Crystal record: KSnI2Br (Amm2)

KSnI2Br was derived from CsPbI2Br (Amm2; itself made from CsPbI3 by substitution) by replacing Pb by Sn, then replacing Cs by K.

We optimised the atoms and lattice with plane-wave r2SCAN in VASP, keeping the symmetry. We then ran the hybrid HSE06@PBE (GPAW) on the result. For comparison we relaxed it with PBEsol (VASP).

Computing times, on virtual CPUs of a shared Intel Xeon server
Method | k-points | One run
r2SCAN (VASP) | 4×3×3 | not given
PBEsol (VASP) | 4×3×3 | not given
SCAN (VASP) | 4×3×3 | not given
HSE06@PBE (GPAW) | 3×2×2 | 99 s on 4 CPUs
One run is the wall time to compute the 10-atom cell from scratch, at fixed geometry with those k-points, plus any analysis of its bands, orbitals and charges, which differs between methods.

A machine-learned potential finds that this structure, once disturbed, distorts and gains at least 39 meV per atom. Spin-orbit coupling is left out of the properties listed below, though the crystal holds I. The formation energy's elemental references include the Br2 molecule and the I2 molecule.

data_KSnI2Br
_symmetry_space_group_name_H-M 'Amm2'
_symmetry_Int_Tables_number 38
_cell_length_a 5.973
_cell_length_b 12.561
_cell_length_c 12.329
_cell_angle_alpha 90
_cell_angle_beta 90
_cell_angle_gamma 90
loop_
_atom_site_label
_atom_site_fract_x
_atom_site_fract_y
_atom_site_fract_z
Br1 0.5 0 0.4694
Br2 0 0 0.2571
I1 0 0.2489 0.4749
I2 0.5 0 0.0472
I3 0 0 0.7466
K1 0.5 0.1873 0.2804
Sn1 0 0 0.9853
Sn2 0 0 0.4839

K has 3 Br at 3.31 to 3.81 and 3 I at 3.72 to 3.91 Å.

At 0 K, the machine-learned potential PET-OMat-S finds it unstable, with imaginary vibration at the zone centre (down to 29i cm⁻¹).

Property | r2SCAN | HSE06@PBE | PBEsol
Band gap (eV) | 0.72 | 0.94 | 0.38
Formation energy (eV/atom) | −1.169 | n/a | −1.094
Volume per atom (Å³) | 46.25 | n/a | 44.11
Harmonic-mean electron mass (m_e) | 0.134 | n/a | 0.105
Harmonic-mean hole mass (m_e) | 0.10 | n/a | 0.06

In r2SCAN the gap is direct; the valence edge is mainly I p and Sn s; the conduction edge is mainly Sn p.